Relaxed structures: Sr2SnO4

In Sr2SnO4 at 4 GPa, every Sr atom was replaced by Ca or Ba. Each began in the structure of Sr2SnO4, and the atoms and the lattice relaxed at 4 GPa within its symmetry.

Sr2SnO4 (P21/m), at 4 GPa, relaxed in AM05 (SIESTA):
{"group": "P2_1/m", "cell": {"a": 6.065, "b": 5.873, "c": 6.89, "beta": 109.39}, "sites": [["O", "2e", 0.4754, 0.75, 0.6368], ["O", "2e", 0.4818, 0.75, 0.0961], ["O", "4f", 0.031, 0.5076, 0.7471], ["Sn", "2e", 0.2749, 0.75, 0.8074], ["Sr", "2e", 0.1771, 0.25, 0.0394], ["Sr", "2e", 0.2623, 0.25, 0.5557]]}

Ca2SnO4 (P21/m), at 4 GPa, relaxed in r2SCAN (our DFT code):
{"group": "P2_1/m", "cell": {"a": 5.879, "b": 5.828, "c": 6.389, "beta": 108.02}, "sites": [["Ca", "2e", 0.1614, 0.25, 0.033], ["Ca", "2e", 0.2374, 0.25, 0.5497], ["O", "2e", 0.4864, 0.25, 0.3551], ["O", "2e", 0.4896, 0.25, 0.8896], ["O", "4f", 0.0406, 0.5142, 0.7534], ["Sn", "2e", 0.295, 0.75, 0.8131]]}

Ca2SnO4 (P21/m), at 4 GPa, relaxed in PBEsol (our DFT code):
{"group": "P2_1/m", "cell": {"a": 5.869, "b": 5.793, "c": 6.354, "beta": 107.77}, "sites": [["Ca", "2e", 0.1607, 0.25, 0.0335], ["Ca", "2e", 0.2331, 0.25, 0.5488], ["O", "2e", 0.4819, 0.25, 0.355], ["O", "2e", 0.4852, 0.25, 0.8868], ["O", "4f", 0.0403, 0.5136, 0.7533], ["Sn", "2e", 0.298, 0.75, 0.8145]]}

Ba2SnO4 (P21/m), at 4 GPa, relaxed in r2SCAN (our DFT code):
{"group": "P2_1/m", "cell": {"a": 6.111, "b": 6.107, "c": 7.482, "beta": 111.76}, "sites": [["Ba", "2e", 0.1698, 0.25, 0.0208], ["Ba", "2e", 0.3052, 0.25, 0.57], ["O", "2e", 0.4229, 0.75, 0.0679], ["O", "2e", 0.4628, 0.75, 0.6518], ["O", "4f", 0.0258, 0.5075, 0.7293], ["Sn", "2e", 0.2492, 0.75, 0.789]]}

Ba2SnO4 (P21/m), at 4 GPa, relaxed in PBEsol (our DFT code):
{"group": "P2_1/m", "cell": {"a": 6.15, "b": 6.02, "c": 7.357, "beta": 111.13}, "sites": [["Ba", "2e", 0.1769, 0.25, 0.0297], ["Ba", "2e", 0.2935, 0.25, 0.5659], ["O", "2e", 0.4384, 0.75, 0.0751], ["O", "2e", 0.4595, 0.75, 0.6449], ["O", "4f", 0.0296, 0.5063, 0.7348], ["Sn", "2e", 0.2555, 0.75, 0.7945]]}

Ba2SnO4 (P21/m), at 4 GPa, relaxed in AM05 (SIESTA):
{"group": "P2_1/m", "cell": {"a": 6.197, "b": 6.002, "c": 7.406, "beta": 110.89}, "sites": [["Ba", "2e", 0.1826, 0.25, 0.0342], ["Ba", "2e", 0.2926, 0.25, 0.5659], ["O", "2e", 0.437, 0.75, 0.0759], ["O", "2e", 0.4548, 0.75, 0.642], ["O", "4f", 0.025, 0.5035, 0.7349], ["Sn", "2e", 0.2524, 0.75, 0.795]]}
